Triclinic HgMgZn2S2Se2 from first principles

HgMgZn2S2Se2 was derived from HgZn3S2Se2 (Cm; itself made from ZnS by substitution) by replacing 33.3% of the Zn by Mg in an ordered pattern.

Structure relaxed by PBE in the program VASP. Also run on that structure: the hybrid HSE06@PBE (GPAW).

Computing times, on virtual CPUs of a shared server
Method | k-points | One run
PBE (VASP) | 4×4×4 | not given
HSE06@PBE (GPAW) | 2×2×2 | 3.2 min on 4 CPUs
One run is the wall time to compute the 16-atom cell from scratch, at fixed geometry with those k-points, plus any analysis of its bands, orbitals and charges, which differs between methods.

Spin-orbit coupling is left out of the properties listed below, though the crystal holds Hg. The formation energy's elemental references include the S8 molecule.

The crystal is triclinic (P1). Its primitive cell in extended XYZ format, in Å:
16
Lattice="-6.7766 2.0484 -0.0011 -0.0033 8.1827 -0.0007 1.2327 -4.0912 -6.9812" pbc="T T T"
S -3 -2.041 -6.519
S -3.143 2.041 -6.469
S -0.102 0.005 -4.989
S -0.141 4.087 -4.951
Mg -5.439 6.145 -6.891
Mg -3.147 6.131 -1.641
Zn -5.487 2.043 -6.892
Zn -2.431 0.015 -5.346
Zn -2.458 4.078 -5.336
Zn -3.108 2.058 -1.664
Se -3.552 0.05 -3.091
Se -3.588 4.046 -3.094
Se -0.611 6.091 -1.175
Se -0.667 2.091 -1.182
Hg 0.574 -2.039 -3.555
Hg 0.549 2.041 -3.539

Band gap (eV): PBE gives 0.99, HSE06@PBE gives 1.92
Formation energy (eV/atom): PBE gives −0.725
Volume per atom (Å³): PBE gives 24.19

In PBE the gap is direct in this ordered cell; the valence edge is mainly Se p and S p; the conduction edge is mainly Hg s, Zn s and S s.

At 0 K, the machine-learned potential PET-OMat-S+D3(BJ) finds no imaginary vibration in a supercell of 32 atoms. Its PBE energy of mixing from HgZn3S2Se2 and HgMg3S2Se2 in the Cm structure is +11 meV/atom.